Computed properties of W7Ag (Cmmm)

The starting structure is that of W (Im-3m), with 1/8 of the W replaced by Ag in one ordered arrangement.

The geometry is from r2SCAN (our DFT code, 500 eV cutoff) under symmetry constraints. Single-point runs followed with the hybrid HSE06 (our DFT code). Values from the machine-learned potential PET-MAD-S 1.6 follow a separate relaxation.

Computing times, on virtual CPUs of a shared AMD EPYC server
Method | k-points | One run
r2SCAN (our DFT code) | 16×16×2 | 1.9 min on 1 CPU
r2SCAN (VASP) | 16×16×2 | not given
r2SCAN+SOC (our DFT code) | 16×16×2 | 89 s on 4 CPUs
HSE06 (our DFT code) | 15×15×2 | 60 s on 8 CPUs
PET-MAD-S 1.6 | n/a | under 1 s on 1 CPU
One run is the wall time to compute the 8-atom cell from scratch, at fixed geometry with those k-points, plus any analysis of its bands, orbitals and charges, which differs between methods.

HSE06 tends to make a metal's bands too wide and its moments too large, so a GGA is often nearer to measurement. The density of states is a broadened average over interpolated bands, and can be 20% or more from the value at the Fermi level itself.

Formation energy (eV/atom): r2SCAN gives 0.175, PET-MAD-S 1.6 gives 0.158
Volume per atom (Å³): r2SCAN gives 16.05, PET-MAD-S 1.6 gives 16.08
Density of states at E_F (states/eV per atom): r2SCAN gives 0.45, HSE06 gives 0.38

It has no band gap in r2SCAN, and the states at the Fermi level are mainly W d. It has none in HSE06 either.

At 0 K, PBEsol in our DFT code finds it unstable against strain. In r2SCAN it is unstable against its elements.

The crystal is orthorhombic (Cmmm). Its primitive cell in extended XYZ format, in Å:
8
Lattice="1.5865 -2.2247 0 1.5865 2.2247 0 0 0 18.1842" pbc="T T T"
Ag 0 0 9.092
W 0 0 13.69
W 1.586 0 11.481
W 1.586 0 6.703
W 0 0 4.494
W 1.586 0 2.248
W 0 0 0
W 1.586 0 15.936